Relaxed structures: In4AlP3As2

The amount of C in In4AlP3As2 was varied, by putting it in place of one P atom (next to 3 Al and 1 In) in cells of 30 and 20 atoms. In each cell the atoms and the lattice relaxed.

C substituting for P (next to 3 Al and 1 In) in In4AlP3As2 (R3m), 11.1% C, relaxed in PBEsol:
30
Lattice="-6.1206 -3.5353 0.004 6.1193 -3.5331 -0.0082 -2.0567 1.1877 17.0053" pbc="T T T"
Al 0 -6.733 0.115
Al -1.751 -3.702 0.118
Al 1.75 -3.703 0.115
C 0 -4.713 0.604
P -2.038 -1.178 0.603
P 2.041 -1.18 0.599
In -0.004 -4.71 2.816
In -2.046 -1.174 3.115
In 2.033 -1.175 3.111
As -1.979 -5.851 4.124
As -0.003 -2.43 4.124
As -4.142 -2.321 4.13
In -2.034 -5.868 6.731
In -0.017 -2.374 6.731
In -4.103 -2.344 6.737
P 2.044 -3.521 7.632
P -0.009 -0.011 7.636
P -2.062 -3.522 7.665
In -2.058 -3.524 10.195
In 2.032 -3.523 10.152
In -0.013 0.002 10.156
As 0.001 -4.713 11.218
As -2.051 -1.158 11.238
As 2.017 -1.178 11.234
In -0.009 -4.707 13.861
In -2.054 -1.164 13.877
In 2.02 -1.173 13.873
P -2.051 -5.863 14.743
P -4.078 -2.358 14.747
P -0.029 -2.361 14.744

C substituting for P (next to 3 Al and 1 In) in In4AlP3As2 (R3m), 16.7% C, spin-polarized, relaxed in PBEsol:
20
Lattice="4.1554 0.0832 -0.0348 -2.0056 3.4738 0 1.7686 -1.2948 33.9415" pbc="T T T"
Al 0.492 0.284 0.139
C -0.481 2.038 0.715
In -0.434 2.065 2.878
As 1.692 0.977 4.036
In 1.71 0.987 6.64
P 3.81 -0.116 7.532
In 3.831 -0.104 10.053
As -0.219 2.189 11.101
In -0.194 2.204 13.716
P 1.905 1.1 14.582
Al 1.947 1.124 16.939
P 4.028 0.01 17.59
In 4.053 0.024 20.143
As -0.002 2.315 21.174
In 0.029 2.332 23.798
P 2.129 1.229 24.658
In 2.145 1.238 27.199
As 4.257 0.142 28.199
In 4.308 0.171 30.84
P 2.242 -1.021 31.705
